Ta4PdPt5 (Amm2)

This crystal was derived from Ta2Pd3 (I4/mmm) by replacing 83.3% of the Pd by Pt in an ordered pattern.

How was it computed?
r2SCAN: meta-GGA DFT (our DFT code), gave the structure
PBEsol: plane-wave DFT (our DFT code), relaxed for itself
MACE-MPA-0: machine-learned potential, relaxed for itself

Computing times, on virtual CPUs of a shared AMD EPYC server
Method | k-points | One run
r2SCAN (our DFT code) | 7×8×7 | 3.4 min on 1 CPU
PBEsol (our DFT code) | 7×8×7 | 90 s on 1 CPU
r2SCAN+SOC (our DFT code) | 7×8×7 | 2.2 min on 4 CPUs
MACE-MPA-0 | n/a | under 1 s on 1 CPU
PBEsol+DMFT (w2dynamics) | 8×10×10 | not given
One run is the wall time to compute the 10-atom cell from scratch, at fixed geometry with those k-points, plus any analysis of its bands, orbitals and charges, which differs between methods. DMFT's k-points and times are for primitive cells, which can have fewer atoms, and one run covers its bands and all the iterations of its loop.

The density of states is a broadened average over interpolated bands, and can be 20% or more from the value at the Fermi level itself.

Where are the atoms?
The crystal is orthorhombic (Amm2). Its primitive cell in extended XYZ format, in Å:
10
Lattice="2.8221 2.8221 0 2.8116 -2.8116 0 -1.4111 -1.4111 -10.0638" pbc="T T T"
Pt 1.411 1.411 -10.054
Pt 2.817 0.005 -0.008
Pt 1.411 1.411 -6.086
Pt 1.406 -1.406 -6.093
Pt 0 0 -3.947
Pd 2.817 0.005 -4.007
Ta 1.411 1.411 -2.047
Ta 1.406 -1.406 -2.044
Ta 2.817 0.005 -8.01
Ta 0 0 -8.023

What does the calculation predict?
Property | Method and value
Formation energy (eV/atom) | r2SCAN gives −0.620, PBEsol gives −0.603, MACE-MPA-0 gives −0.590
Volume per atom (Å³) | r2SCAN gives 15.97, PBEsol gives 15.70, MACE-MPA-0 gives 16.33
Bulk modulus (GPa) | PBEsol gives 256, MACE-MPA-0 gives 233
Density of states within 0.4 eV of E_F (states/eV per atom) | r2SCAN gives 0.57, PBEsol gives 0.60

It has no band gap in r2SCAN, and the states at the Fermi level are mainly Ta d and Pt d. VdW-DF2 in the program VASP disagrees on the volume per atom, giving 17.76 Å³. The force field EAM has no result, as it relaxes the crystal to another structure. Dynamical mean-field theory (PBEsol+DMFT in w2dynamics; U = 5.1 eV and J = 0.7 eV on Pd d) describes the paramagnet at 600 K. Such results depend on U and J. The paramagnet is a Fermi liquid. It has a mass enhancement of 1.0 and no large unscreened d moment.

What is known of its stability?
At 0 K, r2SCAN finds no imaginary vibration at the zone centre. Its r2SCAN energy of mixing from Ta2Pd3 and Ta2Pt3 in the I4/mmm structure is −18 meV/atom.